Relaxed structures: In2BiTe

In In2BiTe, every Te atom was replaced by S or Se. Each began in the structure of In2BiTe, and the atoms and the lattice relaxed within its symmetry.

In2BiTe (R-3m), relaxed in PBEsol (our DFT code):
{"group": "R-3m", "cell": {"a": 4.312, "c": 21.941}, "sites": [["Bi", "3a", 0, 0, 0], ["In", "6c", 0, 0, 0.2501], ["Te", "3b", 0, 0, 0.5]]}

In2BiTe (R-3m), relaxed in optB86b-vdW (VASP):
{"group": "R-3m", "cell": {"a": 4.358, "c": 22.191}, "sites": [["Bi", "3a", 0, 0, 0], ["In", "6c", 0, 0, 0.2503], ["Te", "3b", 0, 0, 0.5]]}

In2BiTe (R-3m), relaxed in OFR2 (VASP):
{"group": "R-3m", "cell": {"a": 4.324, "c": 21.767}, "sites": [["Bi", "3a", 0, 0, 0], ["In", "6c", 0, 0, 0.2509], ["Te", "3b", 0, 0, 0.5]]}

In2BiTe (R-3m), relaxed in HSE06 (our DFT code):
{"group": "R-3m", "cell": {"a": 4.355, "c": 21.994}, "sites": [["Bi", "3a", 0, 0, 0], ["In", "6c", 0, 0, 0.251], ["Te", "3b", 0, 0, 0.5]]}

In2BiTe (R-3m), relaxed in LDA (CP2K):
{"group": "R-3m", "cell": {"a": 4.289, "c": 21.693}, "sites": [["Bi", "3a", 0, 0, 0], ["In", "6c", 0, 0, 0.2506], ["Te", "3b", 0, 0, 0.5]]}

In2BiS (R-3m), relaxed in PBEsol (our DFT code):
{"group": "R-3m", "cell": {"a": 3.991, "c": 22.408}, "sites": [["Bi", "3a", 0, 0, 0], ["In", "6c", 0, 0, 0.2389], ["S", "3b", 0, 0, 0.5]]}

In2BiS (R-3m), relaxed in optB86b-vdW (VASP):
{"group": "R-3m", "cell": {"a": 4.01, "c": 22.942}, "sites": [["Bi", "3a", 0, 0, 0], ["In", "6c", 0, 0, 0.2386], ["S", "3b", 0, 0, 0.5]]}

In2BiS (R-3m), relaxed in OFR2 (VASP) (doubtful: it relaxed to a cell whose proportions differ from the given one's by over 8%):
{"group": "R-3m", "cell": {"a": 4.11, "c": 21.177}, "sites": [["Bi", "3a", 0, 0, 0], ["In", "6c", 0, 0, 0.2416], ["S", "3b", 0, 0, 0.5]]}

In2BiS (R-3m), relaxed in HSE06 (our DFT code) (doubtful: it relaxed to a cell whose proportions differ from the given one's by over 8%):
{"group": "R-3m", "cell": {"a": 4.13, "c": 21.361}, "sites": [["Bi", "3a", 0, 0, 0], ["In", "6c", 0, 0, 0.2421], ["S", "3b", 0, 0, 0.5]]}

In2BiS (R-3m), relaxed in LDA (CP2K):
{"group": "R-3m", "cell": {"a": 4.034, "c": 21.385}, "sites": [["Bi", "3a", 0, 0, 0], ["In", "6c", 0, 0, 0.2403], ["S", "3b", 0, 0, 0.5]]}

In2BiSe (R-3m), relaxed in optB86b-vdW (VASP):
{"group": "R-3m", "cell": {"a": 4.213, "c": 21.859}, "sites": [["Bi", "3a", 0, 0, 0], ["In", "6c", 0, 0, 0.2444], ["Se", "3b", 0, 0, 0.5]]}

In2BiSe (R-3m), relaxed in OFR2 (VASP):
{"group": "R-3m", "cell": {"a": 4.207, "c": 21.223}, "sites": [["Bi", "3a", 0, 0, 0], ["In", "6c", 0, 0, 0.2456], ["Se", "3b", 0, 0, 0.5]]}

In2BiSe (R-3m), relaxed in LDA (CP2K):
{"group": "R-3m", "cell": {"a": 4.154, "c": 21.216}, "sites": [["Bi", "3a", 0, 0, 0], ["In", "6c", 0, 0, 0.2448], ["Se", "3b", 0, 0, 0.5]]}

In2BiSe (R-3m), held on the lattice of In2BiTe, relaxed in PBEsol (our DFT code):
{"group": "R-3m", "cell": {"a": 4.312, "c": 21.941}, "sites": [["Bi", "3a", 0, 0, 0], ["In", "6c", 0, 0, 0.2445], ["Se", "3b", 0, 0, 0.5]]}

In2BiSe (R-3m), held on the lattice of In2BiTe, relaxed in optB86b-vdW (VASP):
{"group": "R-3m", "cell": {"a": 4.358, "c": 22.194}, "sites": [["Bi", "3a", 0, 0, 0], ["In", "6c", 0, 0, 0.2446], ["Se", "3b", 0, 0, 0.5]]}

In2BiSe (R-3m), held on the lattice of In2BiTe, relaxed in OFR2 (VASP):
{"group": "R-3m", "cell": {"a": 4.324, "c": 21.767}, "sites": [["Bi", "3a", 0, 0, 0], ["In", "6c", 0, 0, 0.2458], ["Se", "3b", 0, 0, 0.5]]}

In2BiSe (R-3m), held on the lattice of In2BiTe, relaxed in HSE06 (our DFT code):
{"group": "R-3m", "cell": {"a": 4.355, "c": 21.989}, "sites": [["Bi", "3a", 0, 0, 0], ["In", "6c", 0, 0, 0.2459], ["Se", "3b", 0, 0, 0.5]]}
